Orthorhombic BaCuAuP4 from first principles

This crystal was derived from BaAu2P4 (Fddd) by replacing 50% of the Au by Cu in an ordered pattern.

How was it computed?
VASP relaxed the cell in r2SCAN, with PBE PAW potentials (P, Cu, Ba_sv_GW, Au), a 520 eV cutoff, Gaussian smearing of 0.02 eV. That geometry also served for the hybrid HSE06 (VASP). A copy was also relaxed with PBEsol (GPAW).

Computing times, on virtual CPUs of a shared Intel Xeon server
Method | k-points | One run
r2SCAN (VASP) | 5×5×5 | not given
r2SCAN (GPAW) | 5×5×5 | 36 min on 8 CPUs
PBEsol (GPAW) | 5×5×5 | 4.4 min on 8 CPUs
r2SCAN-L (VASP) | 5×5×5 | not given
r2SCAN0 (VASP) | 3×3×3 | not given
HSE06 (VASP) | 3×3×3 | not given
One run is the wall time to compute the 14-atom cell from scratch, at fixed geometry with those k-points, plus any analysis of its bands, orbitals and charges, which differs between methods.

The formation energy's elemental references include orthorhombic P.

Where are the atoms?
{"space_group": "Fdd2 (No. 43)", "abc_angstrom": [6.372, 8.768, 22.182], "angles": [90, 90, 90], "sites": [["P", "16b", 0.2028, 0.1299, 0.1727], ["P", "16b", 0.0682, 0.1141, 0.0809], ["Ba", "8a", 0, 0, 0.4953], ["Cu", "8a", 0, 0, 0.6588], ["Au", "8a", 0, 0, 0.3387]]}

What does the calculation predict?
Property | Method and value
Band gap (eV) | r2SCAN gives 0.46, HSE06 gives 0.75, PBEsol gives 0.21
Formation energy (eV/atom) | r2SCAN gives −0.484, PBEsol gives −0.393
Volume per atom (Å³) | r2SCAN gives 22.13, PBEsol gives 20.99
Harmonic-mean hole mass (m_e) | r2SCAN gives 0.32

In r2SCAN the gap is indirect; the valence edge is mainly P p. r2SCAN0 typically makes a semiconductor's gap 0.7 eV too wide. The hybrid r2SCAN0 in the program VASP disagrees on the band gap, giving 1.64 eV. mBJ in the program VASP has no result, as it failed a test of convergence.

What is known of its stability?
At 0 K, the machine-learned potential MACE-MPA-0 finds a vibration that is very soft or unstable.